Crystal record: MgGeO2 (Cmc21)

MgGeO2 was derived from SnGeO2 (Cmc21; itself made from SnO by substitution) by replacing Sn by Mg.

How was it computed?
We optimised the atoms and lattice with plane-wave rev-vdW-DF2 in VASP, keeping the symmetry. We then ran the hybrid HSE06@PBE (GPAW) on the result.

Computing times, on virtual CPUs of a shared server
Method | k-points | One run
rev-vdW-DF2 (VASP) | 8×8×3 | not given
HSE06@PBE (GPAW) | 5×5×2 | 4.6 min on 2 CPUs
One run is the wall time to compute the 8-atom cell from scratch, at fixed geometry with those k-points, plus any analysis of its bands, orbitals and charges, which differs between methods.

An atom moved by 0.8 Å as the cell relaxed, so its bonds may not be those that it was built with. A machine-learned potential finds that this structure, once disturbed, distorts and gains at least 12 meV per atom. In rev-vdW-DF2, the valence edge lies off the points of symmetry and was only roughly located, which at times puts the hole mass 10% or more off.

What does the calculation predict?
Property | rev-vdW-DF2 | HSE06@PBE
Band gap (eV) | 1.84 | 2.74
Formation energy (eV/atom) | −1.910 | n/a
Volume per atom (Å³) | 12.04 | n/a
Harmonic-mean electron mass (m_e) | 0.419 | n/a
Harmonic-mean hole mass (m_e) | 0.97 | n/a

In rev-vdW-DF2 the gap is indirect.

Where are the atoms?
The crystal is orthorhombic (Cmc21). Its primitive cell in JSON:
{"lattice_angstrom": [[2.1458, -2.2554, 0.0], [2.1458, 2.2554, 0.0], [0.0, 0.0, 9.9521]], "species": ["O", "O", "O", "O", "Ge", "Ge", "Mg", "Mg"], "fractional": [[0.7584, 0.2416, 0.9697], [0.2416, 0.7584, 0.4697], [0.2307, 0.7693, 0.802], [0.7693, 0.2307, 0.302], [0.1763, 0.8237, 0.9984], [0.8237, 0.1763, 0.4984], [0.7004, 0.2996, 0.7714], [0.2996, 0.7004, 0.2714]]}

Mg has 5 O at 1.99 to 2.41 Å; Ge has 4 O at 1.91 to 2.20 Å.